Relaxed structures: HfNbZn2

One point defect at a time was put into HfNbZn2: Zn vacancy; Hf vacancy. The perfect cell has 32 atoms. Its lattice was held, and the atoms relaxed.

HfNbZn2 (P4/mmm), relaxed in r2SCAN+D3(BJ)-ATM+SOC:
{"group": "P4/mmm", "cell": {"a": 4.12, "c": 3.902}, "sites": [["Hf", "1a", 0, 0, 0], ["Nb", "1c", 0.5, 0.5, 0], ["Zn", "2e", 0, 0.5, 0.5]]}

A neutral Zn vacancy in HfNbZn2 (P4/mmm), 32-atom cell, relaxed in r2SCAN:
{"group": "Immm", "cell": {"a": 8.27, "b": 8.27, "c": 15.668}, "sites": [["Hf", "8m", 0.2431, 0, 0.1198], ["Hf", "8m", 0.2494, 0.5, 0.1269], ["Nb", "8l", 0, 0.2521, 0.3746], ["Nb", "8l", 0, 0.253, 0.1242], ["Zn", "2b", 0, 0.5, 0.5], ["Zn", "2c", 0, 0, 0.5], ["Zn", "2d", 0, 0.5, 0], ["Zn", "4i", 0, 0, 0.2477], ["Zn", "4j", 0, 0.5, 0.2521], ["Zn", "8k", 0.25, 0.25, 0.25], ["Zn", "8n", 0.2485, 0.2432, 0.5]]}

A neutral Zn vacancy in HfNbZn2 (P4/mmm), 32-atom cell, relaxed in PBEsol:
{"group": "Immm", "cell": {"a": 8.204, "b": 8.204, "c": 15.555}, "sites": [["Hf", "8m", 0.242, 0, 0.1193], ["Hf", "8m", 0.2495, 0.5, 0.1269], ["Nb", "8l", 0, 0.2524, 0.3747], ["Nb", "8l", 0, 0.253, 0.1243], ["Zn", "2b", 0, 0.5, 0.5], ["Zn", "2c", 0, 0, 0.5], ["Zn", "2d", 0, 0.5, 0], ["Zn", "4i", 0, 0, 0.248], ["Zn", "4j", 0, 0.5, 0.2523], ["Zn", "8k", 0.25, 0.25, 0.25], ["Zn", "8n", 0.2484, 0.2427, 0.5]]}

A neutral Zn vacancy in HfNbZn2 (P4/mmm), 32-atom cell, relaxed in r2SCAN+D3(BJ)-ATM+SOC:
{"group": "Immm", "cell": {"a": 8.239, "b": 8.239, "c": 15.61}, "sites": [["Hf", "8m", 0.2429, 0, 0.1197], ["Hf", "8m", 0.2494, 0.5, 0.1269], ["Nb", "8l", 0, 0.2521, 0.3746], ["Nb", "8l", 0, 0.2528, 0.1241], ["Zn", "2b", 0, 0.5, 0.5], ["Zn", "2c", 0, 0, 0.5], ["Zn", "2d", 0, 0.5, 0], ["Zn", "4i", 0, 0, 0.2478], ["Zn", "4j", 0, 0.5, 0.252], ["Zn", "8k", 0.25, 0.25, 0.25], ["Zn", "8n", 0.2485, 0.2433, 0.5]]}

A neutral Hf vacancy in HfNbZn2 (P4/mmm), 32-atom cell, relaxed in r2SCAN:
{"group": "I4/mmm", "cell": {"a": 8.27, "c": 15.668}, "sites": [["Hf", "2b", 0, 0, 0.5], ["Hf", "4c", 0, 0.5, 0], ["Hf", "4d", 0, 0.5, 0.25], ["Hf", "4e", 0, 0, 0.2502], ["Nb", "8f", 0.25, 0.25, 0.25], ["Nb", "8h", 0.2445, 0.2445, 0], ["Zn", "16n", 0, 0.2426, 0.122], ["Zn", "16n", 0, 0.2478, 0.376]]}

A neutral Hf vacancy in HfNbZn2 (P4/mmm), 32-atom cell, relaxed in PBEsol:
{"group": "I4/mmm", "cell": {"a": 8.204, "c": 15.555}, "sites": [["Hf", "2b", 0, 0, 0.5], ["Hf", "4c", 0, 0.5, 0], ["Hf", "4d", 0, 0.5, 0.25], ["Hf", "4e", 0, 0, 0.2511], ["Nb", "8f", 0.25, 0.25, 0.25], ["Nb", "8h", 0.2449, 0.2449, 0], ["Zn", "16n", 0, 0.2415, 0.122], ["Zn", "16n", 0, 0.2485, 0.376]]}

A neutral Hf vacancy in HfNbZn2 (P4/mmm), 32-atom cell, relaxed in r2SCAN+D3(BJ)-ATM+SOC:
{"group": "I4/mmm", "cell": {"a": 8.239, "c": 15.61}, "sites": [["Hf", "2b", 0, 0, 0.5], ["Hf", "4c", 0, 0.5, 0], ["Hf", "4d", 0, 0.5, 0.25], ["Hf", "4e", 0, 0, 0.2505], ["Nb", "8f", 0.25, 0.25, 0.25], ["Nb", "8h", 0.2444, 0.2444, 0], ["Zn", "16n", 0, 0.2423, 0.122], ["Zn", "16n", 0, 0.2479, 0.3761]]}
